LiLaRhSb (F-43m)

This crystal was modelled from LiScRhSb (F-43m) by replacing Sc by La.

How was it computed?
VASP relaxed the cell in r2SCAN, with PBE PAW potentials (Li_sv, Rh_pv, Sb, La), a 520 eV cutoff, Gaussian smearing of 0.02 eV. That geometry also served for the hybrid HSE06 (VASP). A copy was also relaxed with PBEsol (Quantum ESPRESSO).

Computing times, on virtual CPUs of a shared Intel Xeon server
Method | k-points | One run
r2SCAN (VASP) | 8×8×8 | not given
PBEsol (Quantum ESPRESSO) | 8×8×8 | 2.7 min on 1 CPU
MS2 (GPAW) | 8×8×8 | not given
mBEEF (VASP) | 8×8×8 | not given
HSE06 (VASP) | 5×5×5 | not given
DD-r2SCANH (VASP) | 5×5×5 | not given
One run is the wall time to compute the 4-atom cell from scratch, at fixed geometry with those k-points, plus any analysis of its bands, orbitals and charges, which differs between methods. One run of DD-r2SCANH (VASP) leaves out the run for its permittivity.

Spin-orbit coupling is left out of the properties listed below, though the crystal holds Sb. For the thermal conductivity, force constants were fitted to randomly displaced supercells, with k-meshes of their own, for the phonons' Boltzmann equation with three-phonon, four-phonon and isotope scattering. The crystal is perfect, ordered and at its 0 K volume, and conduction and scattering by electrons are left out. With PBEsol, half of about 90 measured crystals came within a fifth and nine in ten within a factor of 1.7, not counting the softest and most anharmonic, for which no value is given. Heat that tunnels between modes is added, by Wigner's formula. Where vibrations are sensitive to thermal motion, as here, PBEsol has typically come out a sixth too low.

Where are the atoms?
The crystal is cubic (F-43m). Its primitive cell in POSCAR format:
LiLaRhSb
1.0
0 3.4211 3.4211
3.4211 0 3.4211
3.4211 3.4211 0
Li La Rh Sb
1 1 1 1
Direct
0 0 0
0.75 0.75 0.75
0.5 0.5 0.5
0.25 0.25 0.25

What does the calculation predict?
Method | Band gap (eV) | Formation energy (eV/atom) | Volume per atom (Å³) | Mean lattice thermal conductivity at 300 K (W/(m K))
r2SCAN | 0.82 | −0.888 | 20.02 | n/a
HSE06 | 0.99 | n/a | n/a | n/a
PBEsol | 0.79 | −0.800 | 19.41 | 1.74

In r2SCAN the gap is indirect; the conduction edge is mainly Rh d.

What is known of its stability?
At 0 K, PBEsol finds no imaginary vibration at the zone centre.